Relaxed structures: Fe2CoSi

In Fe2CoSi, every Fe atom was replaced by Mn, Ni or Ru. Each began in the structure of Fe2CoSi, and the atoms and the lattice relaxed within its symmetry.

Fe2CoSi (F-43m), spin-polarized, relaxed in optPBE-vdW (VASP):
{"group": "F-43m", "cell": {"a": 5.619}, "sites": [["Co", "4b", 0, 0, 0.5], ["Fe", "4a", 0, 0, 0], ["Fe", "4d", 0.25, 0.25, 0.75], ["Si", "4c", 0.25, 0.25, 0.25]]}

Fe2CoSi (F-43m), spin-polarized, relaxed in HSEsol (our DFT code):
{"group": "F-43m", "cell": {"a": 5.566}, "sites": [["Co", "4b", 0, 0, 0.5], ["Fe", "4a", 0, 0, 0], ["Fe", "4d", 0.25, 0.25, 0.75], ["Si", "4c", 0.25, 0.25, 0.25]]}

Fe2CoSi (F-43m), spin-polarized, relaxed in HSE06 (our DFT code) (doubtful):
{"group": "F-43m", "cell": {"a": 5.64}, "sites": [["Co", "4b", 0, 0, 0.5], ["Fe", "4a", 0, 0, 0], ["Fe", "4c", 0.25, 0.25, 0.25], ["Si", "4d", 0.25, 0.25, 0.75]]}

Mn2CoSi (F-43m), spin-polarized, relaxed in r2SCAN (our DFT code) (doubtful):
{"group": "F-43m", "cell": {"a": 5.637}, "sites": [["Co", "4b", 0, 0, 0.5], ["Mn", "4a", 0, 0, 0], ["Mn", "4d", 0.25, 0.25, 0.75], ["Si", "4c", 0.25, 0.25, 0.25]]}

Ni2CoSi (F-43m), unstable to distortion according to a learned potential, relaxed in PBEsol (our DFT code):
{"group": "F-43m", "cell": {"a": 5.49}, "sites": [["Co", "4b", 0, 0, 0.5], ["Ni", "4a", 0, 0, 0], ["Ni", "4c", 0.25, 0.25, 0.25], ["Si", "4d", 0.25, 0.25, 0.75]]}

Ni2CoSi (F-43m), unstable to distortion according to a learned potential, relaxed in HSEsol (our DFT code):
{"group": "F-43m", "cell": {"a": 5.433}, "sites": [["Co", "4b", 0, 0, 0.5], ["Ni", "4a", 0, 0, 0], ["Ni", "4c", 0.25, 0.25, 0.25], ["Si", "4d", 0.25, 0.25, 0.75]]}

Ni2CoSi (F-43m), unstable to distortion according to a learned potential, relaxed in HSE06 (our DFT code):
{"group": "F-43m", "cell": {"a": 5.479}, "sites": [["Co", "4b", 0, 0, 0.5], ["Ni", "4a", 0, 0, 0], ["Ni", "4c", 0.25, 0.25, 0.25], ["Si", "4d", 0.25, 0.25, 0.75]]}

Ru2CoSi (F-43m), spin-polarized, unstable to distortion according to a learned potential, relaxed in PBEsol (our DFT code):
{"group": "F-43m", "cell": {"a": 5.845}, "sites": [["Co", "4b", 0, 0, 0.5], ["Ru", "4a", 0, 0, 0], ["Ru", "4d", 0.25, 0.25, 0.75], ["Si", "4c", 0.25, 0.25, 0.25]]}

Ru2CoSi (F-43m), spin-polarized, unstable to distortion according to a learned potential, relaxed in optPBE-vdW (VASP):
{"group": "F-43m", "cell": {"a": 5.935}, "sites": [["Co", "4b", 0, 0, 0.5], ["Ru", "4a", 0, 0, 0], ["Ru", "4d", 0.25, 0.25, 0.75], ["Si", "4c", 0.25, 0.25, 0.25]]}

Ru2CoSi (F-43m), spin-polarized, unstable to distortion according to a learned potential, relaxed in HSEsol (our DFT code):
{"group": "F-43m", "cell": {"a": 5.878}, "sites": [["Co", "4b", 0, 0, 0.5], ["Ru", "4a", 0, 0, 0], ["Ru", "4c", 0.25, 0.25, 0.25], ["Si", "4d", 0.25, 0.25, 0.75]]}

Ru2CoSi (F-43m), spin-polarized, unstable to distortion according to a learned potential, relaxed in HSE06 (our DFT code):
{"group": "F-43m", "cell": {"a": 5.928}, "sites": [["Co", "4b", 0, 0, 0.5], ["Ru", "4a", 0, 0, 0], ["Ru", "4c", 0.25, 0.25, 0.25], ["Si", "4d", 0.25, 0.25, 0.75]]}

Ru2CoSi (F-43m), held on the lattice of Fe2CoSi, spin-polarized, relaxed in r2SCAN (our DFT code):
{"group": "F-43m", "cell": {"a": 5.565}, "sites": [["Co", "4b", 0, 0, 0.5], ["Ru", "4a", 0, 0, 0], ["Ru", "4d", 0.25, 0.25, 0.75], ["Si", "4c", 0.25, 0.25, 0.25]]}

Ru2CoSi (F-43m), held on the lattice of Fe2CoSi, spin-polarized, relaxed in PBEsol (our DFT code):
{"group": "F-43m", "cell": {"a": 5.533}, "sites": [["Co", "4b", 0, 0, 0.5], ["Ru", "4a", 0, 0, 0], ["Ru", "4c", 0.25, 0.25, 0.25], ["Si", "4d", 0.25, 0.25, 0.75]]}

Ru2CoSi (F-43m), held on the lattice of Fe2CoSi, spin-polarized, relaxed in HSEsol (our DFT code):
{"group": "F-43m", "cell": {"a": 5.566}, "sites": [["Co", "4b", 0, 0, 0.5], ["Ru", "4a", 0, 0, 0], ["Ru", "4d", 0.25, 0.25, 0.75], ["Si", "4c", 0.25, 0.25, 0.25]]}

Ru2CoSi (F-43m), held on the lattice of Fe2CoSi, spin-polarized, relaxed in HSE06 (our DFT code) (doubtful):
{"group": "F-43m", "cell": {"a": 5.64}, "sites": [["Co", "4b", 0, 0, 0.5], ["Ru", "4a", 0, 0, 0], ["Ru", "4c", 0.25, 0.25, 0.25], ["Si", "4d", 0.25, 0.25, 0.75]]}
